Relaxed structures: ZrAg

Biaxial strain was applied to ZrAg in the (100) plane. Positive strain is tensile. The atoms and the rest of the lattice relaxed, so that the only stress is the imposed one.

ZrAg (P4/nmm), relaxed in LDA (VASP):
{"group": "P4/nmm", "origin": 2, "cell": {"a": 3.42, "c": 6.45}, "sites": [["Ag", "2c", 0.25, 0.25, 0.3872], ["Zr", "2c", 0.25, 0.25, 0.8551]]}

ZrAg (P4/nmm), -0.5% biaxial strain in the (100) plane, relaxed in r2SCAN (our DFT code):
{"group": "Pmmn", "origin": 2, "cell": {"a": 3.464, "b": 3.502, "c": 6.569}, "sites": [["Ag", "2b", 0.25, 0.75, 0.613], ["Zr", "2b", 0.25, 0.75, 0.1441]]}

ZrAg (P4/nmm), -0.5% biaxial strain in the (100) plane, relaxed in PBEsol (our DFT code):
{"group": "Pmmn", "origin": 2, "cell": {"a": 3.432, "b": 3.47, "c": 6.483}, "sites": [["Ag", "2b", 0.25, 0.75, 0.6137], ["Zr", "2b", 0.25, 0.75, 0.1443]]}

ZrAg (P4/nmm), -0.5% biaxial strain in the (100) plane, relaxed in LDA (VASP):
{"group": "Pmmn", "origin": 2, "cell": {"a": 3.403, "b": 3.442, "c": 6.417}, "sites": [["Ag", "2b", 0.25, 0.75, 0.613], ["Zr", "2b", 0.25, 0.75, 0.1449]]}

ZrAg (P4/nmm), -1% biaxial strain in the (100) plane, relaxed in r2SCAN (our DFT code):
{"group": "Pmmn", "origin": 2, "cell": {"a": 3.447, "b": 3.523, "c": 6.536}, "sites": [["Ag", "2b", 0.25, 0.75, 0.6132], ["Zr", "2b", 0.25, 0.75, 0.1442]]}

ZrAg (P4/nmm), -1% biaxial strain in the (100) plane, relaxed in PBEsol (our DFT code):
{"group": "Pmmn", "origin": 2, "cell": {"a": 3.414, "b": 3.492, "c": 6.451}, "sites": [["Ag", "2b", 0.25, 0.75, 0.6139], ["Zr", "2b", 0.25, 0.75, 0.1444]]}

ZrAg (P4/nmm), -1% biaxial strain in the (100) plane, relaxed in LDA (VASP):
{"group": "Pmmn", "origin": 2, "cell": {"a": 3.386, "b": 3.465, "c": 6.385}, "sites": [["Ag", "2b", 0.25, 0.75, 0.6133], ["Zr", "2b", 0.25, 0.75, 0.145]]}

ZrAg (P4/nmm), -1.5% biaxial strain in the (100) plane, relaxed in r2SCAN (our DFT code):
{"group": "Pmmn", "origin": 2, "cell": {"a": 3.429, "b": 3.544, "c": 6.503}, "sites": [["Ag", "2b", 0.25, 0.75, 0.6134], ["Zr", "2b", 0.25, 0.75, 0.1444]]}

ZrAg (P4/nmm), -1.5% biaxial strain in the (100) plane, relaxed in PBEsol (our DFT code):
{"group": "Pmmn", "origin": 2, "cell": {"a": 3.397, "b": 3.514, "c": 6.418}, "sites": [["Ag", "2b", 0.25, 0.75, 0.6141], ["Zr", "2b", 0.25, 0.75, 0.1445]]}

ZrAg (P4/nmm), -1.5% biaxial strain in the (100) plane, relaxed in LDA (VASP):
{"group": "Pmmn", "origin": 2, "cell": {"a": 3.369, "b": 3.487, "c": 6.353}, "sites": [["Ag", "2b", 0.25, 0.75, 0.6135], ["Zr", "2b", 0.25, 0.75, 0.1451]]}

ZrAg (P4/nmm), -1.5% biaxial strain in the (100) plane, other dimensions held, relaxed in r2SCAN (our DFT code):
{"group": "Pmmn", "origin": 2, "cell": {"a": 3.429, "b": 3.481, "c": 6.503}, "sites": [["Ag", "2b", 0.25, 0.75, 0.613], ["Zr", "2b", 0.25, 0.75, 0.1441]]}

ZrAg (P4/nmm), -1.5% biaxial strain in the (100) plane, other dimensions held, relaxed in PBEsol (our DFT code):
{"group": "Pmmn", "origin": 2, "cell": {"a": 3.397, "b": 3.449, "c": 6.418}, "sites": [["Ag", "2b", 0.25, 0.75, 0.6137], ["Zr", "2b", 0.25, 0.75, 0.1442]]}

ZrAg (P4/nmm), -1.5% biaxial strain in the (100) plane, other dimensions held, relaxed in LDA (VASP):
{"group": "Pmmn", "origin": 2, "cell": {"a": 3.369, "b": 3.42, "c": 6.353}, "sites": [["Ag", "2b", 0.25, 0.75, 0.6132], ["Zr", "2b", 0.25, 0.75, 0.1447]]}
